Computed properties of Mn3AuZn2 (Cmmm)

The starting structure is that of MnZn (Pm-3m), with 1/3 of the Zn replaced by Au in one ordered arrangement.

GPAW relaxed the cell in PBEsol, with GPAW's PBE PAW data sets, plane waves to 550 eV, Gaussian smearing of 0.1 eV. A copy was also relaxed with the machine-learned potential MACE-MPA-0 and r2SCAN (VASP).

Computing times, on virtual CPUs of a shared server
Method | k-points | One run
PBEsol (GPAW) | 11×11×10 | 6 min on 8 CPUs
r2SCAN (VASP) | 11×11×10 | not given
MACE-MPA-0 | n/a | under 1 s on 1 CPU
One run is the wall time to compute the 6-atom cell from scratch, at fixed geometry with those k-points, plus any analysis of its bands, orbitals and charges, which differs between methods.

The formation energy's elemental references include antiferromagnetic fcc Mn. The spins were started parallel, and another order may lie lower.

The crystal is orthorhombic (Cmmm). Its primitive cell in JSON:
{"lattice_angstrom": [[1.9219, -5.7927, 0.0], [1.9219, 5.7927, 0.0], [0.0, 0.0, 3.7286]], "species": ["Mn", "Mn", "Mn", "Zn", "Zn", "Au"], "fractional": [[0.0, 0.0, 0.0], [0.3291, 0.6709, 0.0], [0.6709, 0.3291, 0.0], [0.8321, 0.1679, 0.5], [0.1679, 0.8321, 0.5], [0.5, 0.5, 0.5]]}

Formation energy (eV/atom): PBEsol gives 0.115, MACE-MPA-0 gives 0.005
Spin moment per atom (μB): PBEsol gives 1.62, r2SCAN gives 1.95
Volume per atom (Å³): PBEsol gives 13.84, MACE-MPA-0 gives 14.72, r2SCAN gives 15.03
Bulk modulus (GPa): MACE-MPA-0 gives 103

It has no band gap in PBEsol, and the states at the Fermi level are mainly Mn d.

At 0 K, MACE-MPA-0 finds no imaginary vibration in a supercell of 48 atoms. In PBEsol it is unstable against its elements.